Relaxed structures: VMoO5

In VMoO5, every V atom was replaced by Nb or Hf. Each began in the structure of VMoO5, and the atoms and the lattice relaxed within its symmetry.

VMoO5 (Amm2), spin-polarized, unstable to distortion according to a learned potential, relaxed in PBE:
{"group": "Amm2", "cell": {"a": 3.731, "b": 3.716, "c": 12.66}, "sites": [["Mo", "2a", 0, 0, 0.6449], ["O", "2a", 0, 0, 0.1843], ["O", "2a", 0, 0, 0.5006], ["O", "2a", 0, 0, 0.813], ["O", "2b", 0.5, 0, 0.3545], ["O", "2b", 0.5, 0, 0.6467], ["V", "2a", 0, 0, 0.356]]}

NbMoO5 (Amm2), spin-polarized, unstable to distortion according to a learned potential, relaxed in PBE:
{"group": "Amm2", "cell": {"a": 3.822, "b": 3.851, "c": 13.081}, "sites": [["Mo", "2a", 0, 0, 0.1544], ["Nb", "2a", 0, 0, 0.8633], ["O", "2a", 0, 0, 0.0023], ["O", "2a", 0, 0, 0.3145], ["O", "2a", 0, 0, 0.6658], ["O", "2b", 0.5, 0, 0.154], ["O", "2b", 0.5, 0, 0.8457]]}

HfMoO5 (Amm2), unstable to distortion according to a learned potential, relaxed in PBE:
{"group": "Amm2", "cell": {"a": 3.847, "b": 3.867, "c": 13.539}, "sites": [["Hf", "2a", 0, 0, 0.8475], ["Mo", "2a", 0, 0, 0.1424], ["O", "2a", 0, 0, 0.0134], ["O", "2a", 0, 0, 0.2965], ["O", "2a", 0, 0, 0.6714], ["O", "2b", 0.5, 0, 0.1496], ["O", "2b", 0.5, 0, 0.8792]]}

NbMoO5 (Amm2), held on the lattice of VMoO5, spin-polarized, relaxed in PBE:
{"group": "Amm2", "cell": {"a": 3.731, "b": 3.716, "c": 12.66}, "sites": [["Mo", "2a", 0, 0, 0.845], ["Nb", "2a", 0, 0, 0.1375], ["O", "2a", 0, 0, 0.3323], ["O", "2a", 0, 0, 0.6831], ["O", "2a", 0, 0, 0.9959], ["O", "2b", 0.5, 0, 0.1609], ["O", "2b", 0.5, 0, 0.8454]]}
